Relaxed structures from a DFT study of interstitial Ta in GaN (P63mc)

They can include metastable forms and reference structures, such as a clean host or a free molecule. Learned potentials proposed many of the starting structures, and made any amorphous part.

A periodic cell (Ga36N36Ta, charge +3), relaxed in HSE06:
73
Lattice="9.5516 0 0 4.7758 8.2719 0 0 0 10.3689" pbc="T T T"
Ga 6.349 1.864 0.026
Ga 6.29 7.343 0.041
N 3.15 1.867 1.926
N 9.461 1.866 1.921
N 4.735 4.599 1.93
N 7.909 4.554 1.92
N 11.087 4.598 1.924
N 9.53 7.361 1.925
N 12.688 7.369 1.93
N 6.331 1.852 1.951
N 6.322 7.359 2.076
Ga 1.521 1.014 2.428
Ga 7.977 6.376 2.427
Ga 4.742 0.935 2.522
Ga 3.136 3.713 2.534
Ga 11.121 6.427 2.535
Ga 7.904 0.923 2.584
Ga 6.313 3.679 2.584
Ga 9.506 3.684 2.574
Ga 4.668 6.407 2.552
N 1.516 1.071 4.398
N 8.026 6.343 4.397
N 4.758 0.946 4.487
N 7.92 0.922 4.537
N 6.319 3.696 4.537
N 9.517 3.691 4.526
N 3.148 3.752 4.495
N 11.16 6.42 4.495
N 4.692 6.422 4.575
Ta 6.427 7.419 4.785
Ga 3.17 1.961 5.001
Ga 9.62 7.335 5.004
Ga 6.336 1.857 5.149
Ga 9.458 1.889 5.166
Ga 7.927 4.54 5.165
Ga 4.736 4.587 5.203
Ga 11.097 4.605 5.164
Ga 12.678 7.377 5.203
Ga 3.15 0.019 6.488
N 6.345 1.86 7.103
N 9.47 1.855 7.112
N 4.711 4.581 7.138
N 7.904 4.568 7.111
N 11.082 4.596 7.11
N 6.265 7.327 7.105
N 12.66 7.356 7.138
N 3.126 1.815 7.165
N 9.472 7.369 7.16
Ga 7.898 0.919 7.77
Ga 3.117 3.711 7.784
Ga 6.307 3.676 7.771
Ga 9.503 3.683 7.765
Ga 4.673 6.409 7.788
Ga 11.109 6.412 7.784
Ga 1.37 0.981 7.922
Ga 4.889 1.02 7.922
Ga 7.872 6.262 7.92
N 7.903 0.926 9.707
N 3.131 3.686 9.713
N 6.314 3.678 9.708
N 9.503 3.684 9.698
N 4.726 6.442 9.738
N 11.094 6.436 9.712
N 1.525 0.919 9.805
N 4.744 0.937 9.784
N 7.895 6.429 9.804
Ga 4.729 4.596 10.35
Ga 11.087 4.599 10.349
Ga 12.681 7.367 10.35
Ga 3.144 1.87 10.356
Ga 9.453 1.87 10.367
Ga 7.907 4.548 10.366
Ga 9.528 7.356 10.355

A periodic cell (Ga36N36Ta, charge +2, net moment 1 μB), relaxed in HSE06:
73
Lattice="9.5516 0 0 4.7758 8.2719 0 0 0 10.3689" pbc="T T T"
Ga 6.343 1.86 0.016
Ga 9.45 1.875 -0.001
Ga 7.91 4.544 0
Ga 6.294 7.347 0.065
N 3.173 1.878 1.91
N 6.338 1.856 1.946
N 9.453 1.876 1.91
N 7.914 4.543 1.911
N 4.741 4.597 1.927
N 11.093 4.6 1.928
N 9.552 7.374 1.91
N 12.69 7.375 1.926
N 6.336 7.368 2.119
Ga 1.529 1.052 2.438
Ga 8.013 6.365 2.438
Ga 4.75 0.94 2.532
Ga 3.145 3.71 2.548
Ga 4.664 6.404 2.545
Ga 11.125 6.435 2.546
Ga 7.911 0.929 2.59
Ga 6.321 3.683 2.59
Ga 9.507 3.685 2.59
N 1.533 1.14 4.349
N 8.09 6.33 4.351
N 7.936 0.93 4.542
N 4.773 0.954 4.487
N 6.334 3.706 4.542
N 9.519 3.693 4.537
N 3.163 3.751 4.504
N 11.169 6.432 4.502
N 4.662 6.402 4.551
Ta 6.376 7.394 4.66
Ga 3.157 1.945 5.011
Ga 9.604 7.331 5.006
Ga 6.346 1.862 5.148
Ga 9.504 1.88 5.162
Ga 4.743 4.589 5.205
Ga 7.942 4.588 5.162
Ga 11.104 4.608 5.154
Ga 12.685 7.383 5.205
Ga 7.807 8.216 6.423
N 9.475 1.847 7.121
N 6.332 1.853 7.104
N 4.706 4.58 7.145
N 7.9 4.575 7.12
N 11.082 4.595 7.106
N 12.657 7.351 7.144
N 3.109 1.784 7.159
N 9.436 7.37 7.155
N 6.272 7.331 7.269
Ga 7.893 0.919 7.763
Ga 3.11 3.687 7.769
Ga 6.305 3.671 7.764
Ga 9.499 3.681 7.753
Ga 4.672 6.408 7.81
Ga 11.085 6.418 7.769
Ga 4.843 0.995 7.876
Ga 1.364 0.958 7.952
Ga 7.847 6.267 7.953
N 7.902 0.926 9.703
N 3.13 3.687 9.703
N 6.314 3.677 9.704
N 9.506 3.686 9.69
N 11.094 6.435 9.701
N 1.525 0.927 9.839
N 4.745 0.937 9.758
N 4.722 6.439 9.767
N 7.902 6.426 9.84
Ga 11.089 4.6 10.35
Ga 3.153 1.872 10.353
Ga 4.728 4.59 10.352
Ga 9.534 7.364 10.352
Ga 12.675 7.369 10.351

A periodic cell (Ga36N36Ta, charge +1, net moment 2 μB), relaxed in HSE06:
73
Lattice="9.5516 0 0 4.7758 8.2719 0 0 0 10.3689" pbc="T T T"
Ga 3.146 1.849 0.005
Ga 6.318 1.876 0.013
Ga 9.511 1.865 0.045
Ga 7.902 4.622 0.014
Ga 6.342 7.384 0.001
N 11.088 4.41 1.719
N 12.876 7.49 1.718
N 9.396 7.438 1.801
N 4.741 4.612 1.949
Ta 11.129 6.447 1.88
N 3.16 1.826 1.955
N 6.328 1.851 1.964
N 9.51 1.862 1.987
N 7.921 4.614 1.965
N 6.368 7.377 1.951
Ga 3.135 3.651 2.503
Ga 4.778 6.483 2.5
Ga 1.553 0.94 2.578
Ga 4.745 0.925 2.592
Ga 7.925 0.929 2.583
Ga 6.33 3.693 2.58
Ga 9.523 3.7 2.581
Ga 7.938 6.45 2.588
Ga 12.183 5.839 3.923
N 1.545 0.948 4.531
N 4.737 0.93 4.543
N 6.316 3.708 4.531
N 3.086 3.768 4.55
N 4.648 6.475 4.545
N 7.932 6.466 4.537
N 7.912 0.964 4.553
N 9.496 3.702 4.552
Ga 3.14 1.845 5.167
Ga 6.312 1.877 5.175
Ga 9.509 1.867 5.168
Ga 4.768 4.601 5.218
Ga 7.901 4.627 5.173
Ga 6.341 7.39 5.165
Ga 9.512 7.377 5.237
N 11.176 6.417 5.406
Ga 10.968 4.432 5.494
Ga 12.788 7.594 5.493
N 3.132 1.857 7.103
N 6.317 1.875 7.118
N 9.51 1.859 7.109
N 4.73 4.617 7.136
N 7.897 4.614 7.115
N 6.322 7.383 7.1
N 9.444 7.408 7.207
N 11.076 4.507 7.367
N 12.774 7.45 7.365
Ga 11.092 6.46 7.646
Ga 1.542 0.944 7.77
Ga 4.723 0.967 7.761
Ga 7.917 1.04 7.825
Ga 3.186 3.649 7.803
Ga 9.423 3.649 7.824
Ga 6.32 3.7 7.786
Ga 4.798 6.439 7.8
Ga 7.886 6.448 7.76
N 1.545 0.949 9.728
N 4.737 0.99 9.694
N 7.916 1.027 9.726
N 3.197 3.666 9.717
N 6.327 3.701 9.73
N 9.439 3.666 9.726
N 4.797 6.43 9.713
N 7.881 6.434 9.693
N 11.101 6.463 9.747
Ga 11.09 4.52 10.16
Ga 9.432 7.423 10.199
Ga 12.78 7.441 10.158
Ga 4.749 4.613 10.365

A periodic cell (Ga36N36Ta, net moment 1 μB), relaxed in HSE06:
73
Lattice="9.5516 0 0 4.7758 8.2719 0 0 0 10.3689" pbc="T T T"
N 4.804 4.57 1.81
N 6.421 7.369 1.807
N 12.64 7.419 1.813
N 3.202 1.847 1.923
N 6.333 1.895 1.904
N 9.646 1.875 1.893
N 11.17 4.517 1.898
N 7.997 4.588 1.909
N 9.493 7.38 1.898
Ga 7.992 1.019 2.317
Ga 11.078 6.38 2.315
Ga 4.822 6.428 2.427
Ga 1.62 0.884 2.547
Ga 4.783 0.931 2.531
Ga 3.244 3.697 2.547
Ga 6.367 3.724 2.527
Ga 7.93 6.435 2.522
Ga 9.58 3.673 2.578
N 8.037 1.082 4.251
N 11.045 6.325 4.257
Ta 12.922 7.259 4.311
N 1.628 0.913 4.507
N 4.803 0.923 4.482
N 3.228 3.683 4.506
N 6.361 3.739 4.491
N 9.574 3.683 4.523
N 7.91 6.436 4.484
Ga 6.421 1.879 5.018
Ga 9.545 7.318 5.015
Ga 3.218 1.84 5.122
Ga 9.587 1.842 5.104
Ga 7.976 4.605 5.125
Ga 11.173 4.595 5.104
Ga 4.788 4.592 5.234
Ga 6.38 7.374 5.223
N 4.675 6.502 5.488
Ga 11.686 7.97 6.36
N 3.242 1.822 7.072
N 6.471 1.767 7.073
N 9.614 1.821 7.079
N 8.011 4.583 7.073
N 11.202 4.571 7.076
N 9.686 7.324 7.068
N 4.829 4.483 7.183
N 6.505 7.386 7.172
Ga 4.807 6.431 7.607
Ga 1.67 0.923 7.744
Ga 4.795 0.928 7.748
Ga 3.232 3.631 7.75
Ga 6.434 3.657 7.743
Ga 9.599 3.663 7.699
Ga 8.026 6.412 7.736
N 12.678 7.397 7.873
Ga 8.12 1.078 8
Ga 11.101 6.233 8.003
N 9.592 3.675 9.644
N 1.652 0.938 9.674
N 4.819 0.918 9.677
N 3.215 3.654 9.68
N 6.435 3.671 9.669
N 4.862 6.412 9.666
N 8.017 6.412 9.662
N 8.023 1.033 9.872
N 11.093 6.354 9.872
Ga 12.777 7.348 10.156
Ga 4.827 4.597 10.257
Ga 8.013 4.588 10.323
Ga 6.416 7.346 10.255
Ga 3.226 1.837 10.351
Ga 6.367 1.883 10.354
Ga 9.668 1.884 10.359
Ga 11.179 4.503 10.363
Ga 9.53 7.367 10.35

A periodic cell (Ga36N36Ta, charge -1), relaxed in HSE06:
73
Lattice="9.5516 0 0 4.7758 8.2719 0 0 0 10.3689" pbc="T T T"
N 4.818 4.566 1.796
N 6.436 7.365 1.799
N 12.656 7.41 1.777
N 3.201 1.851 1.927
N 6.342 1.884 1.908
N 9.653 1.875 1.894
N 11.175 4.515 1.891
N 8.003 4.586 1.904
N 9.506 7.378 1.891
Ga 8.014 0.985 2.344
Ga 11.112 6.381 2.339
Ga 4.783 0.928 2.531
Ga 6.369 3.719 2.522
Ga 4.817 6.439 2.478
Ga 7.943 6.436 2.521
Ga 1.614 0.874 2.556
Ga 3.253 3.718 2.556
Ga 9.586 3.674 2.579
N 8.017 1.118 4.247
N 10.986 6.316 4.245
Ta 12.955 7.223 4.369
N 1.63 0.935 4.514
N 4.796 0.926 4.486
N 3.209 3.667 4.514
N 6.348 3.748 4.489
N 9.565 3.686 4.523
N 7.897 6.442 4.481
Ga 6.414 1.887 5.002
Ga 9.547 7.318 5.028
Ga 3.213 1.838 5.131
Ga 9.569 1.839 5.093
Ga 7.968 4.611 5.116
Ga 11.167 4.611 5.094
Ga 4.763 4.61 5.202
Ga 6.336 7.377 5.168
N 4.65 6.502 5.579
Ga 11.737 7.989 6.347
N 3.246 1.819 7.081
N 6.474 1.756 7.074
N 9.616 1.828 7.078
N 8.007 4.582 7.069
N 11.201 4.574 7.075
N 9.665 7.321 7.075
N 4.829 4.467 7.173
N 6.502 7.392 7.156
Ga 4.814 6.429 7.617
Ga 1.669 0.92 7.739
Ga 4.799 0.918 7.747
Ga 3.232 3.631 7.745
Ga 6.431 3.647 7.731
Ga 9.601 3.668 7.693
Ga 8.017 6.417 7.725
N 12.679 7.41 7.893
Ga 8.127 1.088 8.007
Ga 11.097 6.25 7.98
N 9.595 3.673 9.641
N 1.653 0.937 9.673
N 4.82 0.916 9.678
N 3.215 3.651 9.676
N 6.44 3.664 9.661
N 4.869 6.405 9.661
N 8.018 6.407 9.655
N 8.028 1.039 9.873
N 11.09 6.35 9.853
Ga 12.778 7.345 10.154
Ga 4.831 4.592 10.255
Ga 8.013 4.585 10.319
Ga 6.42 7.343 10.258
Ga 3.228 1.836 10.358
Ga 6.372 1.877 10.362
Ga 9.671 1.884 10.366
Ga 11.181 4.509 10.36
Ga 9.533 7.36 10.35

A periodic cell (Ga36N36Ta, charge +1), relaxed in HSE06:
73
Lattice="9.5516 0 0 4.7758 8.2719 0 0 0 10.3689" pbc="T T T"
Ga 3.137 1.853 0.011
Ga 6.311 1.875 0.014
Ga 7.894 4.623 0.014
Ga 6.333 7.385 0.002
Ga 9.505 1.865 0.052
N 12.898 7.506 1.738
N 11.068 4.42 1.768
Ta 11.304 6.393 1.798
N 9.463 7.387 1.766
N 4.739 4.607 1.945
N 3.165 1.817 1.96
N 6.323 1.85 1.965
N 9.505 1.861 1.997
N 7.912 4.613 1.966
N 6.382 7.375 1.953
Ga 3.145 3.642 2.523
Ga 4.807 6.466 2.514
Ga 1.553 0.94 2.584
Ga 4.756 0.876 2.573
Ga 7.912 0.947 2.607
Ga 6.325 3.689 2.582
Ga 9.497 3.695 2.596
Ga 7.977 6.457 2.566
Ga 12.19 5.877 3.93
N 1.545 0.948 4.535
N 4.742 0.922 4.529
N 6.311 3.711 4.533
N 4.651 6.48 4.55
N 7.94 6.463 4.522
N 7.916 0.979 4.572
N 9.492 3.704 4.562
N 3.086 3.761 4.551
Ga 3.147 1.837 5.165
Ga 6.306 1.88 5.179
Ga 9.514 1.873 5.184
Ga 4.763 4.6 5.22
Ga 7.899 4.63 5.176
Ga 6.351 7.391 5.162
Ga 9.516 7.376 5.229
N 11.181 6.413 5.423
Ga 10.976 4.43 5.49
Ga 12.79 7.608 5.506
N 3.127 1.858 7.102
N 6.312 1.875 7.121
N 9.508 1.861 7.123
N 4.723 4.617 7.138
N 7.894 4.614 7.118
N 6.318 7.386 7.095
N 9.426 7.416 7.189
N 11.07 4.505 7.364
N 12.771 7.455 7.374
Ga 11.072 6.465 7.627
Ga 1.541 0.945 7.774
Ga 4.716 0.967 7.762
Ga 7.912 1.046 7.832
Ga 3.177 3.648 7.805
Ga 6.316 3.701 7.789
Ga 9.421 3.653 7.834
Ga 4.798 6.44 7.794
Ga 7.88 6.449 7.757
N 1.538 0.95 9.733
N 4.725 1.004 9.693
N 7.913 1.017 9.737
N 3.179 3.671 9.723
N 6.32 3.7 9.732
N 9.444 3.672 9.741
N 4.789 6.431 9.71
N 7.858 6.431 9.686
N 11.046 6.493 9.686
Ga 12.76 7.415 10.111
Ga 11.092 4.552 10.155
Ga 9.402 7.434 10.203
Ga 4.737 4.614 10.365

A periodic cell (Ga36N36Ta, charge +5), relaxed in DD-RSH-CAM:
73
Lattice="9.5516 0 0 4.7758 8.2719 0 0 0 10.3689" pbc="T T T"
Ga 3.209 1.84 0.027
Ga 9.576 7.357 0.028
Ta 12.483 5.355 1.025
N 6.355 1.819 1.929
N 9.556 1.821 1.937
N 4.634 4.621 1.86
N 7.958 4.591 1.936
N 12.694 7.2 1.861
N 6.374 7.345 1.937
N 3.183 1.804 1.969
N 9.532 7.352 1.97
N 11.182 4.607 2.113
Ga 1.591 0.893 2.604
Ga 4.772 0.905 2.61
Ga 7.953 0.943 2.567
Ga 6.396 3.641 2.567
Ga 9.488 3.629 2.629
Ga 7.947 6.429 2.603
Ga 4.884 6.485 2.69
Ga 3.219 3.446 2.854
Ga 10.972 6.563 2.854
N 1.615 0.908 4.536
N 4.777 0.91 4.547
N 7.959 0.89 4.489
N 6.351 3.675 4.49
N 7.97 6.444 4.536
N 9.558 3.67 4.563
N 4.789 6.431 4.574
N 3.192 3.659 4.706
N 11.142 6.434 4.706
Ga 6.366 1.827 5.143
Ga 9.566 1.799 5.126
Ga 7.941 4.613 5.126
Ga 3.193 1.77 5.246
Ga 4.821 4.602 5.207
Ga 11.119 4.571 5.236
Ga 6.401 7.362 5.205
Ga 9.506 7.379 5.246
Ga 12.772 7.374 5.207
N 6.37 1.828 7.09
N 9.575 1.785 7.059
N 7.935 4.625 7.059
N 3.205 1.816 7.184
N 4.826 4.61 7.16
N 6.402 7.361 7.15
N 9.554 7.365 7.184
N 12.782 7.372 7.16
N 11.142 4.582 7.308
Ga 9.392 3.572 7.605
Ga 7.97 0.963 7.694
Ga 3.295 3.635 7.653
Ga 6.421 3.647 7.693
Ga 4.829 6.454 7.731
Ga 11.173 6.534 7.654
Ga 1.602 0.915 7.784
Ga 4.803 0.923 7.801
Ga 7.971 6.428 7.784
Ga 11.015 4.511 9.359
N 9.461 3.613 9.588
N 1.627 0.95 9.737
N 7.992 1.044 9.658
N 6.499 3.626 9.658
N 4.811 6.445 9.737
N 8.014 6.433 9.737
N 4.804 0.924 9.753
N 3.208 3.803 9.822
N 11.276 6.375 9.824
Ga 5.03 4.576 10.105
Ga 12.853 7.569 10.109
Ga 6.38 1.835 10.36
Ga 9.606 1.869 10.36
Ga 8.022 4.611 10.36
Ga 6.441 7.385 10.365

A periodic cell (Ga36N36Ta, charge +4, net moment 1 μB), relaxed in DD-RSH-CAM:
73
Lattice="9.5516 0 0 4.7758 8.2719 0 0 0 10.3689" pbc="T T T"
Ga 3.142 1.872 0.003
Ga 6.354 1.866 0.042
Ga 9.459 1.87 0.009
Ga 7.91 4.554 0.008
Ga 6.299 7.349 0.023
Ga 9.529 7.354 0.002
N 3.138 1.86 1.948
N 9.468 1.857 1.939
N 4.732 4.593 1.915
N 7.905 4.564 1.938
N 11.083 4.596 1.913
N 9.518 7.354 1.947
N 12.682 7.368 1.916
N 6.321 1.846 1.97
N 6.312 7.354 2.047
Ga 1.519 0.986 2.445
Ga 7.953 6.388 2.445
Ga 4.732 0.929 2.531
Ga 3.13 3.718 2.516
Ga 4.666 6.405 2.494
Ga 11.122 6.42 2.517
Ga 7.901 0.92 2.581
Ga 6.309 3.678 2.58
Ga 9.506 3.684 2.568
N 4.72 0.923 4.529
N 7.908 0.922 4.537
N 1.522 1.003 4.459
N 6.312 3.685 4.536
N 9.514 3.689 4.524
N 3.137 3.758 4.483
N 4.664 6.406 4.537
N 7.969 6.383 4.459
N 11.16 6.406 4.484
Ta 6.326 7.362 4.861
Ga 3.152 1.982 4.975
Ga 9.63 7.307 4.98
Ga 6.323 1.849 5.16
Ga 9.444 1.889 5.167
Ga 7.92 4.528 5.167
Ga 4.73 4.561 5.191
Ga 11.089 4.6 5.164
Ga 12.653 7.385 5.192
Ga 3.214 0.055 6.512
N 6.326 7.364 7.018
N 3.13 1.818 7.15
N 6.353 1.864 7.11
N 9.472 1.862 7.11
N 4.727 4.594 7.125
N 7.91 4.565 7.109
N 11.088 4.599 7.109
N 9.476 7.37 7.146
N 12.68 7.363 7.127
Ga 7.909 0.928 7.778
Ga 3.128 3.73 7.781
Ga 6.32 3.68 7.777
Ga 9.507 3.685 7.772
Ga 4.681 6.414 7.778
Ga 11.131 6.412 7.782
Ga 1.385 1.035 7.921
Ga 7.925 6.248 7.919
Ga 4.918 1.038 7.959
N 7.907 0.933 9.712
N 3.136 3.683 9.705
N 6.322 3.678 9.712
N 9.503 3.685 9.704
N 4.738 6.448 9.713
N 11.094 6.443 9.704
N 1.531 0.925 9.795
N 4.745 0.938 9.808
N 7.903 6.431 9.794
Ga 4.737 4.595 10.335
Ga 11.088 4.6 10.34
Ga 12.684 7.374 10.335

A periodic cell (Ga36N36Ta, charge +3), relaxed in DD-RSH-CAM:
73
Lattice="9.5516 0 0 4.7758 8.2719 0 0 0 10.3689" pbc="T T T"
Ga 6.35 1.864 0.029
Ga 9.452 1.871 -0.001
Ga 6.289 7.343 0.039
N 3.151 1.868 1.926
N 9.46 1.867 1.921
N 4.735 4.599 1.93
N 7.909 4.553 1.921
N 11.086 4.598 1.925
N 9.531 7.362 1.925
N 12.688 7.369 1.93
N 6.331 1.852 1.955
N 6.322 7.359 2.079
Ga 1.521 1.015 2.425
Ga 7.978 6.375 2.424
Ga 4.743 0.935 2.523
Ga 3.136 3.713 2.535
Ga 11.121 6.428 2.535
Ga 7.905 0.923 2.586
Ga 6.313 3.68 2.585
Ga 9.506 3.685 2.575
Ga 4.668 6.407 2.552
N 1.515 1.063 4.394
N 8.017 6.348 4.394
N 4.756 0.945 4.49
N 7.92 0.923 4.541
N 6.32 3.696 4.54
N 9.516 3.69 4.529
N 3.149 3.752 4.497
N 11.161 6.421 4.497
N 4.703 6.428 4.577
Ta 6.433 7.422 4.771
Ga 3.165 1.958 4.994
Ga 9.616 7.332 4.997
Ga 6.334 1.855 5.15
Ga 9.462 1.887 5.164
Ga 7.927 4.545 5.163
Ga 4.736 4.591 5.2
Ga 11.097 4.605 5.162
Ga 12.681 7.375 5.201
Ga 3.139 0.012 6.492
N 6.345 1.86 7.105
N 9.469 1.854 7.113
N 4.712 4.582 7.138
N 7.903 4.567 7.112
N 11.083 4.596 7.11
N 6.273 7.332 7.109
N 12.661 7.356 7.138
N 3.125 1.806 7.163
N 9.464 7.372 7.159
Ga 7.898 0.919 7.77
Ga 3.118 3.708 7.78
Ga 6.308 3.676 7.771
Ga 9.502 3.683 7.763
Ga 4.676 6.411 7.786
Ga 11.107 6.415 7.78
Ga 1.367 0.983 7.926
Ga 4.889 1.02 7.924
Ga 7.872 6.26 7.924
N 7.903 0.926 9.709
N 3.131 3.686 9.71
N 6.314 3.678 9.709
N 9.504 3.685 9.697
N 4.726 6.441 9.737
N 11.094 6.436 9.709
N 1.524 0.921 9.81
N 4.745 0.938 9.788
N 7.896 6.427 9.808
Ga 4.729 4.596 10.349
Ga 11.088 4.599 10.349
Ga 12.681 7.367 10.349
Ga 3.144 1.871 10.357
Ga 7.908 4.547 10.368
Ga 9.529 7.356 10.356

A periodic cell (Ga36N36Ta, charge +2, net moment 1 μB), relaxed in DD-RSH-CAM:
73
Lattice="9.5516 0 0 4.7758 8.2719 0 0 0 10.3689" pbc="T T T"
Ga 6.343 1.86 0.014
Ga 9.449 1.877 0.001
Ga 7.912 4.541 0.002
Ga 6.295 7.347 0.059
N 3.174 1.88 1.912
N 6.337 1.856 1.945
N 9.452 1.877 1.912
N 7.914 4.54 1.912
N 4.741 4.595 1.925
N 11.093 4.601 1.929
N 9.554 7.374 1.911
N 12.688 7.376 1.925
N 6.336 7.368 2.117
Ga 1.528 1.052 2.431
Ga 8.014 6.364 2.43
Ga 4.752 0.94 2.53
Ga 3.145 3.711 2.547
Ga 4.664 6.404 2.538
Ga 11.126 6.435 2.546
Ga 7.911 0.93 2.588
Ga 6.322 3.682 2.588
Ga 9.507 3.685 2.589
N 1.531 1.143 4.343
N 8.092 6.324 4.342
N 7.935 0.931 4.542
N 4.774 0.954 4.486
N 3.16 3.747 4.505
N 6.334 3.704 4.542
N 9.519 3.693 4.538
N 4.649 6.395 4.548
N 11.163 6.432 4.504
Ta 6.366 7.387 4.639
Ga 3.156 1.938 5.007
Ga 9.595 7.333 5.005
Ga 6.345 1.861 5.147
Ga 9.503 1.88 5.162
Ga 4.742 4.583 5.204
Ga 7.941 4.586 5.162
Ga 11.103 4.608 5.155
Ga 12.679 7.383 5.204
Ga 7.801 8.215 6.437
N 9.476 1.847 7.123
N 6.332 1.852 7.104
N 4.708 4.581 7.144
N 7.9 4.576 7.123
N 11.081 4.594 7.106
N 12.659 7.352 7.144
N 3.11 1.782 7.161
N 9.435 7.371 7.158
N 6.284 7.338 7.297
Ga 7.893 0.921 7.761
Ga 3.111 3.69 7.769
Ga 6.306 3.671 7.762
Ga 9.498 3.68 7.753
Ga 4.676 6.411 7.807
Ga 11.088 6.417 7.768
Ga 4.843 0.994 7.876
Ga 1.367 0.965 7.961
Ga 7.854 6.266 7.961
N 7.904 0.928 9.702
N 3.131 3.688 9.704
N 6.316 3.678 9.704
N 9.507 3.687 9.691
N 11.096 6.435 9.702
N 1.525 0.932 9.849
N 4.746 0.938 9.759
N 4.722 6.44 9.767
N 7.907 6.423 9.85
Ga 4.729 4.59 10.348
Ga 11.089 4.6 10.347
Ga 12.676 7.37 10.348
Ga 3.156 1.874 10.354
Ga 9.538 7.365 10.354

A periodic cell (Ga36N36Ta, charge +1, net moment 2 μB), relaxed in DD-RSH-CAM:
73
Lattice="9.5516 0 0 4.7758 8.2719 0 0 0 10.3689" pbc="T T T"
Ga 3.146 1.849 0.004
Ga 6.318 1.876 0.012
Ga 9.51 1.866 0.044
Ga 7.902 4.622 0.013
Ga 6.343 7.383 0
N 11.088 4.41 1.714
N 12.874 7.489 1.714
N 9.396 7.438 1.798
N 4.74 4.611 1.948
Ta 11.129 6.446 1.873
N 3.16 1.826 1.956
N 6.328 1.851 1.965
N 9.509 1.862 1.988
N 7.921 4.614 1.966
N 6.367 7.377 1.952
Ga 3.134 3.651 2.497
Ga 4.776 6.484 2.494
Ga 1.553 0.941 2.577
Ga 4.745 0.924 2.591
Ga 7.926 0.928 2.581
Ga 6.33 3.693 2.578
Ga 9.525 3.7 2.579
Ga 7.939 6.451 2.586
Ga 12.196 5.832 3.935
N 1.545 0.948 4.532
N 4.737 0.93 4.545
N 6.316 3.708 4.531
N 4.64 6.474 4.545
N 7.932 6.466 4.539
N 7.913 0.963 4.555
N 9.497 3.702 4.554
N 3.084 3.776 4.55
Ga 3.14 1.845 5.165
Ga 6.313 1.877 5.175
Ga 9.508 1.867 5.166
Ga 4.771 4.599 5.22
Ga 7.902 4.627 5.172
Ga 6.34 7.389 5.163
Ga 9.516 7.375 5.239
N 11.183 6.413 5.409
Ga 10.966 4.432 5.501
Ga 12.787 7.596 5.501
N 3.131 1.858 7.103
N 6.317 1.874 7.119
N 9.51 1.859 7.11
N 4.73 4.617 7.139
N 7.897 4.614 7.115
N 6.321 7.383 7.1
N 9.445 7.407 7.208
N 11.074 4.507 7.373
N 12.773 7.452 7.372
Ga 11.094 6.459 7.642
Ga 1.542 0.945 7.769
Ga 4.722 0.967 7.759
Ga 7.917 1.041 7.827
Ga 3.185 3.649 7.804
Ga 9.422 3.648 7.826
Ga 6.321 3.7 7.786
Ga 4.798 6.441 7.802
Ga 7.885 6.448 7.758
N 1.545 0.949 9.729
N 4.736 0.99 9.693
N 7.917 1.029 9.727
N 3.198 3.665 9.718
N 6.327 3.701 9.731
N 9.438 3.666 9.726
N 4.797 6.431 9.715
N 7.88 6.434 9.692
N 11.101 6.464 9.746
Ga 11.089 4.52 10.155
Ga 9.432 7.423 10.195
Ga 12.779 7.441 10.153
Ga 4.749 4.613 10.362

A periodic cell (Ga36N36Ta, net moment 1 μB), relaxed in DD-RSH-CAM:
73
Lattice="9.5516 0 0 4.7758 8.2719 0 0 0 10.3689" pbc="T T T"
N 4.804 4.568 1.806
N 6.422 7.37 1.804
N 12.645 7.416 1.812
N 3.201 1.847 1.924
N 6.334 1.895 1.905
N 9.647 1.875 1.893
N 11.17 4.516 1.898
N 7.997 4.588 1.91
N 9.494 7.378 1.899
Ga 7.993 1.018 2.312
Ga 11.08 6.38 2.312
Ga 4.823 6.427 2.407
Ga 1.62 0.884 2.546
Ga 4.783 0.931 2.53
Ga 3.243 3.697 2.546
Ga 6.367 3.723 2.527
Ga 7.931 6.435 2.521
Ga 9.58 3.672 2.577
N 8.038 1.078 4.247
N 11.051 6.326 4.254
Ta 12.925 7.258 4.319
N 1.629 0.913 4.508
N 4.803 0.924 4.48
N 3.228 3.683 4.507
N 6.361 3.737 4.493
N 9.574 3.683 4.523
N 7.912 6.437 4.485
Ga 6.422 1.877 5.014
Ga 9.548 7.318 5.011
Ga 3.218 1.84 5.121
Ga 9.586 1.841 5.103
Ga 7.976 4.605 5.124
Ga 11.173 4.595 5.102
Ga 4.787 4.592 5.236
Ga 6.38 7.374 5.225
N 4.673 6.503 5.495
Ga 11.676 7.975 6.373
N 3.242 1.822 7.072
N 6.473 1.762 7.073
N 9.613 1.822 7.08
N 8.01 4.583 7.073
N 11.201 4.571 7.078
N 9.691 7.325 7.069
N 4.828 4.485 7.186
N 6.503 7.386 7.174
Ga 4.803 6.434 7.606
Ga 1.67 0.924 7.743
Ga 4.793 0.93 7.75
Ga 3.231 3.631 7.749
Ga 6.434 3.656 7.742
Ga 9.599 3.663 7.698
Ga 8.027 6.412 7.735
N 12.672 7.4 7.878
Ga 8.122 1.08 8.006
Ga 11.1 6.23 8.01
N 9.592 3.675 9.644
N 1.651 0.939 9.673
N 4.818 0.918 9.68
N 3.214 3.654 9.679
N 6.436 3.671 9.668
N 4.86 6.413 9.666
N 8.018 6.412 9.661
N 8.024 1.034 9.878
N 11.092 6.353 9.879
Ga 12.774 7.35 10.151
Ga 4.826 4.595 10.252
Ga 8.012 4.588 10.322
Ga 6.417 7.347 10.25
Ga 3.226 1.838 10.352
Ga 6.366 1.884 10.356
Ga 9.669 1.885 10.359
Ga 11.178 4.502 10.364
Ga 9.528 7.367 10.352
